Relaxed structures: Cs3OCl

Films of Cs3OCl with (010) faces were cut to different thicknesses. Each has the bulk's composition, and bare surfaces. The in-plane lattice was held at the bulk's, and all atoms relaxed.

Cs3OCl (Pnma), relaxed in PBE (VASP):
{"group": "Pnma", "cell": {"a": 9.856, "b": 4.495, "c": 16.63}, "sites": [["Cl", "4c", 0.0649, 0.75, 0.1734], ["Cs", "4c", 0.0238, 0.25, 0.5974], ["Cs", "4c", 0.1727, 0.25, 0.0014], ["Cs", "4c", 0.2215, 0.75, 0.7915], ["O", "4c", 0.1651, 0.25, 0.44]]}

The (010) surface of Cs3OCl (Pnma), 4.5 Å film, relaxed in PBE (VASP):
20
Lattice="16.6284 0 0 0 9.8516 0 0 0 15.2477" pbc="T T F"
Cs 13.714 2.602 5.822
Cs 11.229 7.528 5.822
Cs 7.457 3.629 6.098
Cs 0.857 8.555 6.098
Cs 1.502 3.95 6.808
Cl 10.809 4.207 6.77
Cs 6.812 8.876 6.808
Cl 14.133 9.133 6.77
O 15.548 3.314 7.537
O 9.394 8.24 7.537
O 7.234 1.612 7.711
O 1.08 6.538 7.711
Cs 9.816 0.975 8.44
Cs 15.127 5.901 8.44
Cl 2.495 0.719 8.478
Cl 5.819 5.645 8.478
Cs 15.771 1.296 9.15
Cs 9.172 6.222 9.15
Cs 5.399 2.324 9.426
Cs 2.915 7.25 9.426

The (010) surface of Cs3OCl (Pnma), 6.7 Å film, relaxed in PBE (VASP):
30
Lattice="16.6284 0 0 0 9.8516 0 0 0 17.4954" pbc="T T F"
Cs 1.68 3.074 5.083
Cs 6.634 8 5.083
Cl 4.147 0.608 6.018
Cl 4.167 5.534 6.018
Cs 6.775 3.059 6.175
Cs 1.539 7.984 6.175
Cs 13.681 3.066 6.469
Cs 11.261 7.992 6.469
O 16.285 3.074 6.724
O 8.658 8 6.724
Cs 8.477 0.194 8.748
Cl 12.476 0.602 8.748
Cs 16.488 1.028 8.748
Cs 3.963 3.09 8.748
O 6.693 3.066 8.748
Cs 16.466 5.12 8.748
Cl 12.467 5.527 8.748
Cs 8.454 5.954 8.748
O 1.621 7.992 8.748
Cs 4.352 8.015 8.748
O 16.285 3.074 10.771
O 8.658 8 10.771
Cs 13.681 3.066 11.026
Cs 11.261 7.992 11.026
Cs 6.775 3.059 11.32
Cs 1.539 7.984 11.32
Cl 4.147 0.608 11.477
Cl 4.167 5.534 11.477
Cs 1.68 3.074 12.412
Cs 6.634 8 12.412

The (010) surface of Cs3OCl (Pnma), 9.0 Å film, relaxed in PBE (VASP):
40
Lattice="16.6284 0 0 0 9.8516 0 0 0 19.7431" pbc="T T F"
Cs 13.491 2.43 5.999
Cs 11.451 7.356 5.999
Cs 1.422 4.292 6.407
Cs 6.892 9.218 6.407
Cs 8.166 3.262 6.474
Cs 0.148 8.188 6.474
Cl 2.657 0.608 6.978
Cl 5.657 5.534 6.978
O 15.588 3.422 7.058
O 9.355 8.348 7.058
Cl 11.192 4.302 7.946
Cl 13.75 9.228 7.946
O 7.297 1.61 8.367
O 1.018 6.536 8.367
Cs 9.979 0.439 8.843
Cs 4.798 2.562 8.775
Cs 14.964 5.365 8.843
Cs 3.516 7.487 8.775
Cs 16.424 1.655 8.921
Cs 8.519 6.581 8.921
Cs 8.109 3.271 10.822
Cs 0.205 8.196 10.822
Cs 1.665 4.487 10.9
Cs 6.65 9.412 10.9
Cs 13.112 2.364 10.968
Cs 11.831 7.29 10.968
O 15.611 3.316 11.376
O 9.332 8.242 11.376
Cl 2.878 0.624 11.797
Cl 5.436 5.55 11.797
O 7.274 1.504 12.685
O 1.04 6.43 12.685
Cl 10.971 4.318 12.766
Cl 13.972 9.243 12.766
Cs 9.736 0.634 13.336
Cs 16.48 1.664 13.269
Cs 15.206 5.56 13.336
Cs 8.463 6.589 13.269
Cs 5.177 2.496 13.744
Cs 3.137 7.422 13.744
